Relaxed structures: Ti3MoCu2

In Ti3MoCu2, every Cu atom was replaced by Ni, Ru or Rh. Each began in the structure of Ti3MoCu2, and the atoms and the lattice relaxed within its symmetry.

Ti3MoCu2 (P4/mmm), relaxed in SG4 (VASP):
{"group": "P4/mmm", "cell": {"a": 3.143, "c": 8.837}, "sites": [["Cu", "2h", 0.5, 0.5, 0.1598], ["Mo", "1d", 0.5, 0.5, 0.5], ["Ti", "1a", 0, 0, 0], ["Ti", "2g", 0, 0, 0.3354]]}

Ti3MoCu2 (P4/mmm), relaxed in r2SCAN+rVV10 (our DFT code):
{"group": "P4/mmm", "cell": {"a": 3.149, "c": 8.873}, "sites": [["Cu", "2h", 0.5, 0.5, 0.1593], ["Mo", "1d", 0.5, 0.5, 0.5], ["Ti", "1a", 0, 0, 0], ["Ti", "2g", 0, 0, 0.3352]]}

Ti3MoNi2 (P4/mmm), relaxed in SG4 (VASP):
{"group": "P4/mmm", "cell": {"a": 3.091, "c": 8.744}, "sites": [["Mo", "1d", 0.5, 0.5, 0.5], ["Ni", "2h", 0.5, 0.5, 0.1543], ["Ti", "1a", 0, 0, 0], ["Ti", "2g", 0, 0, 0.3296]]}

Ti3MoNi2 (P4/mmm), relaxed in r2SCAN+rVV10 (our DFT code):
{"group": "P4/mmm", "cell": {"a": 3.099, "c": 8.772}, "sites": [["Mo", "1d", 0.5, 0.5, 0.5], ["Ni", "2h", 0.5, 0.5, 0.1536], ["Ti", "1a", 0, 0, 0], ["Ti", "2g", 0, 0, 0.3295]]}

Ti3MoRu2 (P4/mmm), relaxed in SG4 (VASP):
{"group": "P4/mmm", "cell": {"a": 3.06, "c": 9.328}, "sites": [["Mo", "1d", 0.5, 0.5, 0.5], ["Ru", "2h", 0.5, 0.5, 0.1628], ["Ti", "1a", 0, 0, 0], ["Ti", "2g", 0, 0, 0.3277]]}

Ti3MoRh2 (P4/mmm), relaxed in SG4 (VASP):
{"group": "P4/mmm", "cell": {"a": 3.099, "c": 9.213}, "sites": [["Mo", "1d", 0.5, 0.5, 0.5], ["Rh", "2h", 0.5, 0.5, 0.16], ["Ti", "1a", 0, 0, 0], ["Ti", "2g", 0, 0, 0.3368]]}

Ti3MoRh2 (P4/mmm), relaxed in r2SCAN+rVV10 (our DFT code):
{"group": "P4/mmm", "cell": {"a": 3.109, "c": 9.254}, "sites": [["Mo", "1d", 0.5, 0.5, 0.5], ["Rh", "2h", 0.5, 0.5, 0.1596], ["Ti", "1a", 0, 0, 0], ["Ti", "2g", 0, 0, 0.3372]]}

Ti3MoRh2 (P4/mmm), held on the lattice of Ti3MoCu2, relaxed in r2SCAN (our DFT code):
{"group": "P4/mmm", "cell": {"a": 3.163, "c": 8.879}, "sites": [["Mo", "1d", 0.5, 0.5, 0.5], ["Rh", "2h", 0.5, 0.5, 0.1603], ["Ti", "1a", 0, 0, 0], ["Ti", "2g", 0, 0, 0.3366]]}

Ti3MoRh2 (P4/mmm), held on the lattice of Ti3MoCu2, relaxed in PBEsol (our DFT code):
{"group": "P4/mmm", "cell": {"a": 3.143, "c": 8.785}, "sites": [["Mo", "1d", 0.5, 0.5, 0.5], ["Rh", "2h", 0.5, 0.5, 0.1607], ["Ti", "1a", 0, 0, 0], ["Ti", "2g", 0, 0, 0.3363]]}

Ti3MoRh2 (P4/mmm), held on the lattice of Ti3MoCu2, relaxed in SG4 (VASP):
{"group": "P4/mmm", "cell": {"a": 3.143, "c": 8.838}, "sites": [["Mo", "1d", 0.5, 0.5, 0.5], ["Rh", "2h", 0.5, 0.5, 0.1607], ["Ti", "1a", 0, 0, 0], ["Ti", "2g", 0, 0, 0.3362]]}

Ti3MoRh2 (P4/mmm), held on the lattice of Ti3MoCu2, relaxed in r2SCAN+rVV10 (our DFT code):
{"group": "P4/mmm", "cell": {"a": 3.149, "c": 8.873}, "sites": [["Mo", "1d", 0.5, 0.5, 0.5], ["Rh", "2h", 0.5, 0.5, 0.1603], ["Ti", "1a", 0, 0, 0], ["Ti", "2g", 0, 0, 0.3364]]}
